Trigonal B7NP3As3 from first principles

This crystal was modelled from Ga7NP3As3 (R3m; itself made from GaAs by substitution) by replacing Ga by B.

We optimised the atoms and lattice with plane-wave r2SCAN in VASP, keeping the symmetry. We then ran the hybrid HSE06 (VASP) on the result. For comparison we relaxed it with PBEsol (VASP) and the machine-learned potential SevenNet-0.

Computing times, on virtual CPUs of a shared AMD EPYC server
Method | k-points | One run
r2SCAN (VASP) | 8×8×8 | 3.1 min on 4 CPUs
PBEsol (VASP) | 8×8×8 | 2.9 min on 2 CPUs
TASK (VASP) | 8×8×8 | 3.6 min on 2 CPUs
HSE06 (VASP) | 5×5×5 | 16 min on 16 CPUs
SevenNet-0 | n/a | under 1 s on 1 CPU
One run is the wall time to compute the 14-atom cell from scratch, at fixed geometry with those k-points, plus any analysis of its bands, orbitals and charges, which differs between methods.

A machine-learned potential finds that this structure, once disturbed, distorts and gains at least 104 meV per atom. The formation energy's elemental references include orthorhombic P.

Method | Band gap (eV) | Formation energy (eV/atom) | Volume per atom (Å³)
r2SCAN | 0.09 | −0.170 | 11.75
HSE06 | 0.75 | n/a | n/a
PBEsol | 0.00 | −0.124 | 11.67
SevenNet-0 | n/a | −0.099 | 11.82

The r2SCAN gap is so narrow that the bands may be crossed or inverted.

At 0 K, SevenNet-0 finds it unstable, with imaginary vibration at the zone centre (down to 346i cm⁻¹).

The crystal is trigonal (R3m). Its primitive cell in fractional coordinates:
a, b, c = 3.221, 3.221, 18.402 Å; α, β, γ = 95.02°, 90°, 120°
N 0.6053 0.2106 0.8159
P 0.0339 0.0678 0.1016
P 0.4656 0.9312 0.3968
P 0.1799 0.3598 0.5397
B 0.9984 0.9969 0.9953
B 0.7122 0.4243 0.1365
B 0.4302 0.8604 0.2906
B 0.1441 0.2882 0.4323
B 0.8582 0.7163 0.5745
B 0.5768 0.1535 0.7303
B 0.2812 0.5623 0.8435
As 0.75 0.5001 0.2501
As 0.8959 0.7919 0.6878
As 0.3184 0.6367 0.9551